Relaxed structures: Zr3InN2

Hydrostatic pressure was applied to Zr3InN2. The atoms and the lattice relaxed at each pressure.

Zr3InN2 (P63/mmc), relaxed in PBEsol (VASP):
{"group": "P6_3/mmc", "cell": {"a": 3.239, "c": 20.156}, "sites": [["In", "2b", 0, 0, 0.25], ["N", "4f", "1/3", "2/3", 0.5655], ["Zr", "2a", 0, 0, 0], ["Zr", "4f", "1/3", "2/3", 0.1275]]}

Zr3InN2 (P63/mmc), at 4 GPa, relaxed in r2SCAN (VASP):
{"group": "P6_3/mmc", "cell": {"a": 3.234, "c": 20.228}, "sites": [["In", "2b", 0, 0, 0.25], ["N", "4f", "1/3", "2/3", 0.5645], ["Zr", "2a", 0, 0, 0], ["Zr", "4f", "1/3", "2/3", 0.1286]]}

Zr3InN2 (P63/mmc), at 4 GPa, relaxed in PBEsol (VASP):
{"group": "P6_3/mmc", "cell": {"a": 3.215, "c": 20.008}, "sites": [["In", "2b", 0, 0, 0.25], ["N", "4f", "1/3", "2/3", 0.5657], ["Zr", "2a", 0, 0, 0], ["Zr", "4f", "1/3", "2/3", 0.1282]]}

Zr3InN2 (P63/mmc), at 8 GPa, relaxed in r2SCAN (VASP):
{"group": "P6_3/mmc", "cell": {"a": 3.213, "c": 20.085}, "sites": [["In", "2b", 0, 0, 0.25], ["N", "4f", "1/3", "2/3", 0.5648], ["Zr", "2a", 0, 0, 0], ["Zr", "4f", "1/3", "2/3", 0.1291]]}

Zr3InN2 (P63/mmc), at 8 GPa, relaxed in PBEsol (VASP):
{"group": "P6_3/mmc", "cell": {"a": 3.193, "c": 19.877}, "sites": [["In", "2b", 0, 0, 0.25], ["N", "4f", "1/3", "2/3", 0.5659], ["Zr", "2a", 0, 0, 0], ["Zr", "4f", "1/3", "2/3", 0.1287]]}

Zr3InN2 (P63/mmc), at 12 GPa, relaxed in r2SCAN (VASP):
{"group": "P6_3/mmc", "cell": {"a": 3.193, "c": 19.962}, "sites": [["In", "2b", 0, 0, 0.25], ["N", "4f", "1/3", "2/3", 0.565], ["Zr", "2a", 0, 0, 0], ["Zr", "4f", "1/3", "2/3", 0.1296]]}

Zr3InN2 (P63/mmc), at 12 GPa, relaxed in PBEsol (VASP):
{"group": "P6_3/mmc", "cell": {"a": 3.173, "c": 19.757}, "sites": [["In", "2b", 0, 0, 0.25], ["N", "4f", "1/3", "2/3", 0.5661], ["Zr", "2a", 0, 0, 0], ["Zr", "4f", "1/3", "2/3", 0.1292]]}

Zr3InN2 (P63/mmc), at 16 GPa, relaxed in r2SCAN (VASP):
{"group": "P6_3/mmc", "cell": {"a": 3.174, "c": 19.849}, "sites": [["In", "2b", 0, 0, 0.25], ["N", "4f", "1/3", "2/3", 0.5652], ["Zr", "2a", 0, 0, 0], ["Zr", "4f", "1/3", "2/3", 0.13]]}

Zr3InN2 (P63/mmc), at 16 GPa, relaxed in PBEsol (VASP):
{"group": "P6_3/mmc", "cell": {"a": 3.155, "c": 19.651}, "sites": [["In", "2b", 0, 0, 0.25], ["N", "4f", "1/3", "2/3", 0.5663], ["Zr", "2a", 0, 0, 0], ["Zr", "4f", "1/3", "2/3", 0.1297]]}
